Relaxed structures: GaVO4

In GaVO4, every V atom was replaced by P, As or Sb. Each began in the structure of GaVO4, and the atoms and the lattice relaxed within its symmetry.

GaVO4 (C2/m), relaxed in PBEsol (VASP):
{"group": "C2/m", "cell": {"a": 12.101, "b": 3.615, "c": 6.515, "beta": 107.6}, "sites": [["Ga", "4i", 0.198, 0, 0.3054], ["O", "4i", 0.0498, 0, 0.3538], ["O", "4i", 0.1279, 0.5, 0.6931], ["O", "4i", 0.1352, 0, 0.9954], ["O", "4i", 0.2449, 0.5, 0.3474], ["V", "4i", 0.099, 0, 0.7294]]}

GaPO4 (C2/m), unstable to distortion according to a learned potential, relaxed in r2SCAN (VASP):
{"group": "C2/m", "cell": {"a": 10.509, "b": 3.504, "c": 7.45, "beta": 103.07}, "sites": [["Ga", "4i", 0.192, 0, 0.2375], ["O", "4i", 0.0427, 0, 0.3281], ["O", "4i", 0.1205, 0.5, 0.7568], ["O", "4i", 0.1265, 0, 0.9874], ["O", "4i", 0.2366, 0, 0.6968], ["P", "4i", 0.1006, 0, 0.7791]]}

GaPO4 (C2/m), unstable to distortion according to a learned potential, relaxed in PBEsol (VASP):
{"group": "C2/m", "cell": {"a": 10.51, "b": 3.502, "c": 7.674, "beta": 103.19}, "sites": [["Ga", "4i", 0.1906, 0, 0.2305], ["O", "4i", 0.0433, 0, 0.3231], ["O", "4i", 0.1211, 0.5, 0.7631], ["O", "4i", 0.1251, 0, 0.9882], ["O", "4i", 0.2376, 0, 0.7045], ["P", "4i", 0.1007, 0, 0.7846]]}

GaAsO4 (C2/m), relaxed in PBEsol (VASP):
{"group": "C2/m", "cell": {"a": 11.568, "b": 3.691, "c": 6.5, "beta": 106.43}, "sites": [["As", "4i", 0.1039, 0, 0.6974], ["Ga", "4i", 0.1879, 0, 0.2447], ["O", "4i", 0.0625, 0, 0.3877], ["O", "4i", 0.1087, 0, 0.9625], ["O", "4i", 0.1321, 0.5, 0.6884], ["O", "4i", 0.2363, 0.5, 0.3092]]}

GaSbO4 (C2/m), relaxed in PBEsol (VASP):
{"group": "C2/m", "cell": {"a": 12.491, "b": 3.892, "c": 6.496, "beta": 107.32}, "sites": [["Ga", "4i", 0.1968, 0, 0.2964], ["O", "4i", 0.0606, 0, 0.3819], ["O", "4i", 0.1224, 0, 0.0095], ["O", "4i", 0.1399, 0.5, 0.7008], ["O", "4i", 0.2407, 0.5, 0.3483], ["Sb", "4i", 0.1067, 0, 0.7143]]}

GaPO4 (C2/m), held on the lattice of GaVO4, relaxed in r2SCAN (VASP):
{"group": "C2/m", "cell": {"a": 12.064, "b": 3.627, "c": 6.529, "beta": 107.5}, "sites": [["Ga", "4i", 0.2024, 0, 0.293], ["O", "4i", 0.0345, 0, 0.3184], ["O", "4i", 0.1243, 0.5, 0.7037], ["O", "4i", 0.1506, 0, 0.9946], ["O", "4i", 0.2331, 0, 0.6455], ["P", "4i", 0.0986, 0, 0.7544]]}

GaPO4 (C2/m), held on the lattice of GaVO4, relaxed in PBEsol (VASP):
{"group": "C2/m", "cell": {"a": 12.102, "b": 3.615, "c": 6.515, "beta": 107.6}, "sites": [["Ga", "4i", 0.2009, 0, 0.2892], ["O", "4i", 0.0371, 0, 0.3277], ["O", "4i", 0.1238, 0.5, 0.6994], ["O", "4i", 0.1472, 0, 0.9908], ["O", "4i", 0.2339, 0, 0.6474], ["P", "4i", 0.0978, 0, 0.7465]]}
